Crystal record: In5Sn (C2/m)

The starting structure is that of In (I4/mmm), with 1/6 of the In replaced by Sn in one ordered arrangement.

Quantum ESPRESSO relaxed the cell in PBEsol, with GBRV 1.5 ultrasoft PBEsol pseudopotentials, cutoffs of 60 Ry for the orbitals and 480 Ry for the density, and Gaussian smearing of 0.1 eV.

Computing times, on virtual CPUs of a shared server
Method | k-points | One run
PBEsol (Quantum ESPRESSO) | 11×7×11 | 3.4 min on 16 CPUs
One run is the wall time to compute the 6-atom cell from scratch, at fixed geometry with those k-points, plus any analysis of its bands, orbitals and charges, which differs between methods.

The density of states is a broadened average over interpolated bands, and can be 20% or more from the value at the Fermi level itself.

Monoclinic, C2/m (No. 12), with a = 16.603 Å, b = 3.406 Å, c = 5.554 Å, β = 104.3°
In 4i (0.6673, 0, 0.004), 2a (0, 0, 0), 4i (0.1666, 0, 0.501)
Sn 2d (0, 1/2, 1/2)

Formation energy (eV/atom): PBEsol gives −0.002
Volume per atom (Å³): PBEsol gives 25.37
Density of states at E_F (states/eV per atom): PBEsol gives 0.46

It has no band gap in PBEsol, and the states at the Fermi level are mainly In p and In s. The machine-learned potential SevenNet-0 has no result, as it relaxes the parent to another structure.